Al2B4SbPAs4 (Cm)

Al2B4SbPAs4 was derived from AlB2PAs2 (Imm2; itself made from BAs by substitution) by replacing 50% of the P by Sb in an ordered pattern.

How was it computed?
Structure relaxed by PBEsol in our DFT code. Relaxed separately: the hybrid HSE06 (our DFT code) and the machine-learned potential PET-OMAD-S.

Computing times, on virtual CPUs of a shared AMD EPYC server
Method | k-points | One run
PBEsol (our DFT code) | 6×6×6 | 96 s on 1 CPU
SCAN+rVV10 (VASP) | 6×6×6 | not given
r2SCAN (our DFT code) | 6×6×6 | 70 s on 1 CPU
HSE06 (our DFT code) | 6×6×6 | 82 s on 6 CPUs
HSE12s (our DFT code) | 6×6×6 | 82 s on 6 CPUs
PET-OMAD-S | n/a | under 1 s on 1 CPU
One run is the wall time to compute the 12-atom cell from scratch, at fixed geometry with those k-points, plus any analysis of its bands, orbitals and charges, which differs between methods.

Spin-orbit coupling is left out of the properties listed below, though the crystal holds Sb. The formation energy's elemental references include orthorhombic P. The hardness isn't simulated, but is estimated as 0.151 times the shear modulus, by Teter's empirical rule. In tests on known covalent crystals, that was typically within 20% of the measured hardness, and at times 50% off. It leaves out the hardening of real samples by alloying, dopants and other defects.

Where are the atoms?
The crystal is monoclinic, Cm (No. 8), with a = 6.287 Å, b = 10.846 Å, c = 6.283 Å, β = 111.1°. Its sites are B 4b (0.122, 0.3359, 0.376), 4b (0.129, 0.1827, 0.875); Al 2a (0.594, 0, 0.853), 2a (0.145, 0, 0.404); Sb 2a (0.023, 0, 0.974); P 2a (0.535, 0, 0.465); As 4b (0.485, 0.1826, 0.012), 4b (0.490, 0.3106, 0.515).

What does the calculation predict?
Property | PBEsol | HSE06 | PET-OMAD-S
Band gap (eV) | 0.03 | 0.82 | n/a
Formation energy (eV/atom) | 0.030 | −0.057 | 0.020
Volume per atom (Å³) | 16.66 | 16.75 | 16.63
Bulk modulus (GPa) | 104 | 109 | 100
Vickers hardness estimate (GPa) | 10.7 | 12.3 | 9.2

What is known of its stability?
At 0 K, PBEsol finds no imaginary vibration at the zone centre. In PBEsol it is unstable against its elements.